TaTiCo10 (Pmmm)

This crystal was built from TiIr5 (Cmmm) by making a 1 + 1 superlattice of Ti and Ta (100) planes, then replacing Ir by Co.

We optimised the atoms and lattice with plane-wave r2SCAN in VASP, keeping the symmetry. We then ran PBEsol+SOC (VASP) on the result. For comparison we relaxed it with PBEsol (VASP) and the machine-learned potential SevenNet-0.

Computing times, on virtual CPUs of a shared Intel Xeon server
Method | k-points | One run
r2SCAN (VASP) | 8×8×3 | 5.3 min on 16 CPUs
PBEsol (VASP) | 8×8×3 | 4.5 min on 4 CPUs
PBEsol+SOC (VASP) | 8×8×3 | 3.4 min on 16 CPUs
r2SCAN-L (VASP) | 8×8×3 | 5.7 min on 12 CPUs
SevenNet-0 | n/a | under 1 s on 1 CPU
One run is the wall time to compute the 12-atom cell from scratch, at fixed geometry with those k-points, plus any analysis of its bands, orbitals and charges, which differs between methods.

r2SCAN tends to overstate a metal's moments. The density of states is a broadened average over interpolated bands, and can be 20% or more from the value at the Fermi level itself. The spins were started parallel, and another order may lie lower.

data_TaTiCo10
_symmetry_space_group_name_H-M 'Pmmm'
_symmetry_Int_Tables_number 47
_cell_length_a 3.525
_cell_length_b 3.574
_cell_length_c 11.01
_cell_angle_alpha 90
_cell_angle_beta 90
_cell_angle_gamma 90
loop_
_atom_site_label
_atom_site_fract_x
_atom_site_fract_y
_atom_site_fract_z
Ta1 0 0 0
Ti1 0.5 0 0.5
Co1 0 0.5 0.5
Co2 0.5 0.5 0
Co3 0 0 0.3266
Co4 0.5 0 0.1762
Co5 0 0.5 0.1758
Co6 0.5 0.5 0.3269

Property | Method and value
Formation energy (eV/atom) | PBEsol gives −0.141, SevenNet-0 gives −0.136
Spin moment per atom (μB) | PBEsol gives 0.82, PBEsol+SOC gives 0.88
Volume per atom (Å³) | PBEsol gives 11.07, SevenNet-0 gives 11.49
Bulk modulus (GPa) | SevenNet-0 gives 180
Density of states within 0.4 eV of E_F (states/eV per atom) | PBEsol gives 1.11, PBEsol+SOC gives 1.10

At 0 K, SevenNet-0 finds no imaginary vibration in a supercell of 48 atoms.